Crystal record: LiCoIrSi (F-43m)

LiCoIrSi was modelled from MnCo2Si (Fm-3m) by replacing Mn by Li, then making a 1 + 1 superlattice of Co and Ir (111) planes.

How was it computed?
Structure relaxed by r2SCAN in our DFT code. Relaxed separately: the hybrid HSE06 (our DFT code) and PBEsol (our DFT code).

Computing times, on virtual CPUs of a shared Intel Xeon server
Method | k-points | One run
r2SCAN (our DFT code) | 12×12×12 | 51 s on 1 CPU
r2SCAN (GPAW) | 12×12×12 | not given
PBEsol (our DFT code) | 12×12×12 | 29 s on 1 CPU
rMS-RPBEl (VASP) | 12×12×12 | not given
r2SCAN+rVV10 (our DFT code) | 12×12×12 | 28 s on 1 CPU
HSE06 (our DFT code) | 11×11×11 | 55 s on 6 CPUs
HSE12s (our DFT code) | 11×11×11 | 60 s on 6 CPUs
RPA@r2SCAN (VASP) | n/a | not given
PBEsol+DMFT (w2dynamics) | 18×18×18 | not given
One run is the wall time to compute the 4-atom cell from scratch, at fixed geometry with those k-points, plus any analysis of its bands, orbitals and charges, which differs between methods. The RPA's time for a cell covers about twenty starts of its program, on the primitive cell and several k-meshes, which count as one run. DMFT's k-points and times are for primitive cells, which can have fewer atoms, and one run covers its bands and all the iterations of its loop.

The properties listed below are for a state with no moment on Co. HSE06 tends to make a metal's bands too wide and its moments too large, so a GGA is often nearer to measurement. The density of states is a broadened average over interpolated bands, and can be 20% or more from the value at the Fermi level itself.

Where are the atoms?
The crystal is cubic (F-43m). Its primitive cell in fractional coordinates:
a, b, c = 3.969, 3.969, 3.969 Å; α, β, γ = 120°, 90°, 120°
Si 0.5 0 0.5
Li 0 0 0
Ir 0.25 0.5 0.75
Co 0.75 0.5 0.25

What does the calculation predict?
Formation energy (eV/atom): r2SCAN gives −0.537, HSE06 gives −0.547, PBEsol gives −0.580
Volume per atom (Å³): r2SCAN gives 11.05, HSE06 gives 10.95, PBEsol gives 10.97
Bulk modulus (GPa): r2SCAN gives 219, HSE06 gives 223, PBEsol gives 219
Density of states within 0.4 eV of E_F (states/eV per atom): r2SCAN gives 0.40, HSE06 gives 0.21, PBEsol gives 0.58
Shear modulus (GPa): r2SCAN gives 125, HSE06 gives 136, PBEsol gives 119
Debye temperature from elasticity (K): r2SCAN gives 507, HSE06 gives 527, PBEsol gives 494

It has no band gap in r2SCAN, and the states at the Fermi level are mainly Co d and Ir d. It has none in HSE06 or HSE12s either. The machine-learned potential SevenNet-0 disagrees on the shear modulus, giving 58 GPa. Dynamical mean-field theory (PBEsol+DMFT in w2dynamics; U = 7.3 eV and J = 0.88 eV on Co d) describes the paramagnet at 600 K. Such results depend on U and J. The paramagnet is a Fermi liquid. It has a mass enhancement of 1.3 and no large unscreened d moment.

What is known of its stability?
At 0 K, PBEsol finds no imaginary vibration at the zone centre. The RPA's numerical error is about 5 meV per atom in a crystal with a clear gap and 15 in one without, or at times three times that, so it doesn't resolve smaller differences. Its formation energies count from magnetic elements whose own energies can be 0.1 to 0.2 eV per atom off. In RPA@r2SCAN (VASP), at the r2SCAN geometry, this crystal's formation energy from the elements is −0.485 eV/atom.